Relaxed structures: Ca2Ag3AlSn4

In Ca2Ag3AlSn4, one Sn atom in 12 (site 3 of 3) was replaced by Zn, Ge or Pb. All runs used one cell of 30 atoms, in which the atoms and the lattice relaxed.

Ca2Ag3AlSn4 (C222), relaxed in r2SCAN:
{"group": "C222", "cell": {"a": 6.245, "b": 6.281, "c": 12.326}, "sites": [["Ag", "2a", 0, 0, 0], ["Ag", "4k", 0.25, 0.25, 0.6461], ["Al", "2b", 0, 0.5, 0], ["Ca", "4k", 0.25, 0.25, 0.2503], ["Sn", "2c", 0, 0.5, 0.5], ["Sn", "2d", 0, 0, 0.5], ["Sn", "4k", 0.25, 0.25, 0.8621]]}

Ca2Ag3AlSn4 (C222), relaxed in PBEsol:
{"group": "C222", "cell": {"a": 6.188, "b": 6.222, "c": 12.243}, "sites": [["Ag", "2a", 0, 0, 0], ["Ag", "4k", 0.25, 0.25, 0.6458], ["Al", "2b", 0, 0.5, 0], ["Ca", "4k", 0.25, 0.25, 0.2493], ["Sn", "2c", 0, 0.5, 0.5], ["Sn", "2d", 0, 0, 0.5], ["Sn", "4k", 0.25, 0.25, 0.8613]]}

Ca2Ag3AlSn4 (C222), relaxed in HSE06:
{"group": "C222", "cell": {"a": 6.251, "b": 6.29, "c": 12.399}, "sites": [["Ag", "2a", 0, 0, 0], ["Ag", "4k", 0.25, 0.25, 0.647], ["Al", "2b", 0, 0.5, 0], ["Ca", "4k", 0.25, 0.25, 0.2495], ["Sn", "2c", 0, 0.5, 0.5], ["Sn", "2d", 0, 0, 0.5], ["Sn", "4k", 0.25, 0.25, 0.8626]]}

Ca2Ag3AlSn4 (C222), relaxed in HISS:
{"group": "C222", "cell": {"a": 6.241, "b": 6.281, "c": 12.383}, "sites": [["Ag", "2a", 0, 0, 0], ["Ag", "4k", 0.25, 0.25, 0.6471], ["Al", "2b", 0, 0.5, 0], ["Ca", "4k", 0.25, 0.25, 0.2498], ["Sn", "2c", 0, 0.5, 0.5], ["Sn", "2d", 0, 0, 0.5], ["Sn", "4k", 0.25, 0.25, 0.863]]}

Zn substituting for Sn (site 3 of 3) in Ca2Ag3AlSn4 (C222), 1 in 12, relaxed in r2SCAN:
30
Lattice="4.4289 -4.3872 0 8.8213 4.3504 0 0 0 12.3321" pbc="T T T"
Al 6.631 -2.206 0.031
Sn 11.042 -0.031 1.643
Sn 2.209 -0.02 1.696
Sn 6.625 -0.004 1.696
Ca 4.413 -2.206 3.041
Ca 8.849 -2.206 3.041
Ca 8.827 2.163 3.038
Ag 11.042 -0.031 4.323
Ag 2.21 -0.021 4.356
Ag 6.623 -0.003 4.356
Sn 6.631 -2.206 6.174
Sn 4.417 -0.012 6.167
Sn 8.837 -0.017 6.162
Sn 11.035 2.148 6.203
Sn 6.62 2.178 6.203
Sn 8.818 4.343 6.162
Ag 4.459 -2.187 8.016
Ag 8.804 -2.224 8.016
Ag 8.827 2.163 8.056
Ca 2.185 -0.085 9.326
Ca 11.042 -0.031 9.256
Ca 6.648 0.061 9.326
Zn 8.827 2.163 10.543
Sn 4.395 -2.309 10.693
Sn 8.868 -2.103 10.693
Ag 4.417 -0.012 12.32
Ag 8.804 0.207 12.298
Al 6.776 2.159 12.256
Al 10.878 2.167 12.256
Ag 8.851 4.119 12.298

Zn substituting for Sn (site 3 of 3) in Ca2Ag3AlSn4 (C222), 1 in 12, relaxed in PBEsol:
30
Lattice="4.391 -4.3433 0 8.7451 4.3061 0 0 0 12.2532" pbc="T T T"
Al 6.574 -2.184 0.027
Sn 10.947 -0.031 1.644
Sn 2.193 -0.027 1.694
Sn 6.565 0.002 1.694
Ca 4.38 -2.185 3.017
Ca 8.768 -2.183 3.017
Ca 8.751 2.141 3.013
Ag 2.19 -0.02 4.332
Ag 6.568 -0.005 4.332
Ag 10.947 -0.031 4.301
Sn 6.574 -2.184 6.138
Sn 4.379 -0.012 6.123
Sn 8.76 -0.019 6.123
Sn 8.742 4.3 6.123
Sn 10.941 2.127 6.166
Sn 6.562 2.154 6.166
Ag 4.418 -2.164 7.962
Ag 8.731 -2.204 7.962
Ag 8.751 2.141 7.994
Ca 10.947 -0.031 9.213
Ca 2.159 -0.08 9.278
Ca 6.598 0.055 9.278
Zn 8.751 2.141 10.466
Sn 4.353 -2.27 10.615
Sn 8.796 -2.098 10.615
Ag 4.379 -0.012 12.248
Ag 8.728 0.177 12.22
Al 6.738 2.14 12.163
Al 10.765 2.141 12.163
Ag 8.774 4.104 12.22

Zn substituting for Sn (site 3 of 3) in Ca2Ag3AlSn4 (C222), 1 in 12, relaxed in HSE06:
30
Lattice="4.4447 -4.387 0 8.8437 4.3411 0 0 0 12.4391" pbc="T T T"
Al 6.652 -2.209 0.038
Sn 2.229 -0.021 1.709
Sn 6.63 -0.009 1.709
Sn 11.074 -0.038 1.663
Ca 4.433 -2.214 3.05
Ca 8.87 -2.203 3.05
Ca 8.851 2.155 3.042
Ag 2.227 -0.026 4.383
Ag 6.632 -0.004 4.383
Ag 11.074 -0.038 4.353
Sn 6.652 -2.209 6.227
Sn 4.429 -0.015 6.224
Sn 8.859 -0.022 6.199
Sn 8.843 4.333 6.199
Sn 11.069 2.138 6.259
Sn 6.633 2.173 6.259
Ag 4.48 -2.198 8.096
Ag 8.824 -2.219 8.096
Ag 8.851 2.155 8.117
Ca 11.074 -0.038 9.313
Ca 2.212 -0.086 9.411
Ca 6.647 0.056 9.411
Zn 8.851 2.155 10.633
Sn 4.414 -2.333 10.789
Sn 8.889 -2.085 10.789
Ag 4.429 -0.015 12.411
Ag 8.826 0.198 12.437
Al 6.762 2.156 12.389
Al 10.94 2.155 12.389
Ag 8.876 4.113 12.437

Ge substituting for Sn (site 3 of 3) in Ca2Ag3AlSn4 (C222), 1 in 12, relaxed in r2SCAN:
30
Lattice="4.4096 -4.4427 0 8.7795 4.4034 0 0 0 12.2365" pbc="T T T"
Al 6.601 -2.234 0.016
Ag 4.396 -0.013 0.028
Sn 10.991 -0.033 1.633
Sn 2.16 -0.025 1.674
Sn 6.633 -0.001 1.674
Ca 4.406 -2.206 3.039
Ca 4.387 2.18 3.039
Ca 8.786 2.189 3.08
Ag 2.172 -0.015 4.331
Ag 6.62 -0.011 4.331
Ag 10.991 -0.033 4.31
Sn 6.601 -2.234 6.111
Sn 4.396 -0.013 6.111
Sn 6.595 2.198 6.136
Sn 10.977 2.179 6.136
Sn 8.802 -0.024 6.159
Sn 13.18 -0.041 6.159
Ag 4.414 -2.206 7.929
Ag 4.378 2.179 7.929
Ag 8.786 2.189 7.986
Ca 2.162 -0.031 9.239
Ca 6.631 0.005 9.239
Ca 10.991 -0.033 9.254
Ge 8.786 2.189 10.501
Sn 4.371 -2.234 10.585
Sn 4.421 2.208 10.585
Ag 8.784 0.107 12.132
Ag 8.788 4.27 12.132
Al 6.734 2.191 12.152
Al 10.839 2.186 12.152

Ge substituting for Sn (site 3 of 3) in Ca2Ag3AlSn4 (C222), 1 in 12, relaxed in PBEsol:
30
Lattice="4.3727 -4.4029 0 8.7027 4.3607 0 0 0 12.1585" pbc="T T T"
Al 6.545 -2.216 0.016
Ag 4.358 -0.014 0.03
Sn 10.896 -0.035 1.632
Sn 2.141 -0.027 1.673
Sn 6.576 -0.001 1.673
Ca 4.369 -2.186 3.011
Ca 4.348 2.158 3.011
Ca 8.71 2.166 3.05
Ag 2.153 -0.015 4.307
Ag 6.564 -0.014 4.307
Ag 10.896 -0.035 4.286
Sn 6.545 -2.216 6.074
Sn 4.358 -0.014 6.071
Sn 8.727 -0.027 6.12
Sn 13.065 -0.043 6.12
Sn 6.538 2.175 6.096
Sn 10.881 2.157 6.096
Ag 4.375 -2.185 7.876
Ag 4.342 2.157 7.876
Ag 8.71 2.166 7.929
Ca 2.143 -0.029 9.191
Ca 6.574 0.001 9.191
Ca 10.896 -0.035 9.203
Ge 8.71 2.166 10.419
Sn 4.334 -2.213 10.51
Sn 4.383 2.185 10.51
Ag 8.71 0.101 12.054
Al 6.677 2.169 12.076
Al 10.742 2.164 12.076
Ag 8.71 4.232 12.054

Ge substituting for Sn (site 3 of 3) in Ca2Ag3AlSn4 (C222), 1 in 12, relaxed in HSE06:
30
Lattice="4.4158 -4.4488 0 8.788 4.4057 0 0 0 12.3189" pbc="T T T"
Al 6.609 -2.239 0.016
Ag 4.401 -0.014 0.034
Sn 11.003 -0.036 1.643
Sn 2.157 -0.028 1.679
Sn 6.646 -0.001 1.679
Ca 4.412 -2.208 3.048
Ca 4.391 2.179 3.048
Ca 8.795 2.188 3.092
Ag 2.173 -0.016 4.348
Ag 6.629 -0.013 4.348
Ag 11.003 -0.036 4.333
Sn 4.401 -0.014 6.148
Sn 6.609 -2.239 6.151
Sn 8.811 -0.026 6.2
Sn 13.195 -0.046 6.2
Sn 6.603 2.197 6.179
Sn 10.987 2.18 6.179
Ag 4.42 -2.208 7.99
Ag 4.383 2.179 7.99
Ag 8.795 2.188 8.055
Ca 2.162 -0.031 9.31
Ca 6.641 0.002 9.31
Ca 11.003 -0.036 9.327
Ge 8.795 2.188 10.589
Sn 4.382 -2.229 10.657
Sn 4.42 2.2 10.657
Ag 8.801 0.086 12.212
Al 6.728 2.194 12.236
Al 10.863 2.183 12.236
Ag 8.79 4.291 12.212

Pb substituting for Sn (site 3 of 3) in Ca2Ag3AlSn4 (C222), 1 in 12, relaxed in r2SCAN:
30
Lattice="4.4542 -4.4416 0 8.8724 4.4055 0 0 0 12.3559" pbc="T T T"
Al 2.277 -2.222 0.024
Al 6.607 2.198 0.024
Ag 4.461 -4.353 0.065
Ag 8.877 -0.112 0.065
Sn 2.246 -0.006 1.709
Sn 6.638 -0.018 1.709
Sn 11.105 -0.03 1.72
Ca 4.453 -2.239 3.104
Ca 8.886 -2.226 3.104
Ca 8.878 2.191 3.079
Ag 2.235 -0.007 4.373
Ag 6.65 -0.018 4.373
Ag 11.105 -0.03 4.376
Sn 2.234 -2.222 6.172
Sn 6.669 -2.233 6.177
Sn 0.005 0.001 6.158
Sn 4.442 -0.012 6.183
Sn 8.879 -0.025 6.158
Sn 6.651 2.198 6.172
Ag 8.878 2.191 7.942
Ag 4.45 -2.237 7.972
Ag 8.889 -2.229 7.972
Ca 2.234 -0.004 9.243
Ca 6.65 -0.02 9.243
Ca 11.105 -0.03 9.228
Sn 4.457 -2.23 10.634
Sn 8.881 -2.236 10.634
Pb 8.878 2.191 10.679
Ag 4.442 -0.012 12.334
Al 6.669 -2.233 12.354

Pb substituting for Sn (site 3 of 3) in Ca2Ag3AlSn4 (C222), 1 in 12, relaxed in PBEsol:
30
Lattice="4.4115 -4.4002 0 8.7888 4.3661 0 0 0 12.2796" pbc="T T T"
Al 2.259 -2.201 0.025
Al 6.606 -2.211 -0.001
Al 6.541 2.178 0.025
Ag 4.419 -4.315 0.063
Ag 8.793 -0.108 0.063
Sn 2.225 -0.005 1.709
Sn 6.575 -0.018 1.709
Sn 11 -0.028 1.719
Ca 8.795 2.172 3.048
Ca 4.41 -2.219 3.072
Ca 8.802 -2.204 3.072
Ag 2.213 -0.006 4.35
Ag 6.587 -0.016 4.35
Ag 11 -0.028 4.353
Sn 2.212 -2.201 6.134
Sn 6.606 -2.211 6.138
Sn 0.005 0 6.121
Sn 4.4 -0.011 6.146
Sn 8.795 -0.023 6.121
Sn 6.589 2.178 6.134
Ag 4.407 -2.216 7.919
Ag 8.804 -2.207 7.919
Ag 8.795 2.172 7.893
Ca 2.213 -0.004 9.195
Ca 6.587 -0.019 9.195
Ca 11 -0.028 9.18
Sn 4.416 -2.208 10.558
Sn 8.795 -2.215 10.558
Pb 8.795 2.172 10.607
Ag 4.4 -0.011 12.259

Pb substituting for Sn (site 3 of 3) in Ca2Ag3AlSn4 (C222), 1 in 12, relaxed in HSE06:
30
Lattice="4.4632 -4.4473 0 8.8843 4.4051 0 0 0 12.4331" pbc="T T T"
Al 2.27 -2.224 0.024
Al 6.628 2.196 0.024
Ag 4.474 -4.381 0.063
Ag 8.888 -0.094 0.063
Sn 2.252 -0.006 1.714
Sn 6.646 -0.022 1.714
Sn 11.123 -0.035 1.721
Ca 4.46 -2.244 3.112
Ca 8.902 -2.231 3.112
Ca 8.891 2.188 3.088
Ag 2.24 -0.007 4.391
Ag 6.659 -0.021 4.391
Ag 11.123 -0.035 4.391
Sn 2.24 -2.226 6.211
Sn 6.681 -2.238 6.219
Sn 0.005 0.002 6.194
Sn 4.449 -0.014 6.224
Sn 8.894 -0.03 6.194
Sn 6.658 2.197 6.211
Ag 4.459 -2.242 8.037
Ag 8.903 -2.234 8.037
Ag 8.891 2.188 7.996
Ca 2.242 -0.003 9.315
Ca 6.656 -0.025 9.315
Ca 11.123 -0.035 9.292
Sn 4.461 -2.241 10.713
Sn 8.9 -2.235 10.713
Pb 8.891 2.188 10.739
Al 6.681 -2.238 12.432
Ag 4.449 -0.014 12.41

Pb substituting for Sn (site 3 of 3) in Ca2Ag3AlSn4 (C222), 1 in 12, relaxed in HISS:
30
Lattice="4.4559 -4.4411 0 8.868 4.3973 0 0 0 12.4154" pbc="T T T"
Al 2.264 -2.221 0.023
Al 6.669 -2.235 -0.001
Al 6.619 2.192 0.023
Ag 4.466 -4.379 0.06
Ag 8.873 -0.092 0.06
Sn 2.246 -0.006 1.707
Sn 6.637 -0.023 1.707
Sn 11.103 -0.037 1.713
Ca 4.452 -2.24 3.11
Ca 8.887 -2.23 3.11
Ca 8.875 2.184 3.089
Ag 2.234 -0.007 4.383
Ag 6.648 -0.023 4.383
Ag 11.103 -0.037 4.383
Sn 4.46 -4.438 6.187
Sn 2.237 -2.222 6.202
Sn 6.669 -2.235 6.211
Sn 4.441 -0.015 6.214
Sn 8.878 -0.032 6.187
Sn 6.646 2.193 6.202
Ag 4.451 -2.237 8.027
Ag 8.888 -2.233 8.027
Ag 8.875 2.184 7.986
Ca 2.237 -0.004 9.3
Ca 6.646 -0.025 9.3
Ca 11.103 -0.037 9.278
Sn 4.453 -2.237 10.704
Sn 8.886 -2.234 10.704
Pb 8.875 2.184 10.726
Ag 4.441 -0.015 12.395
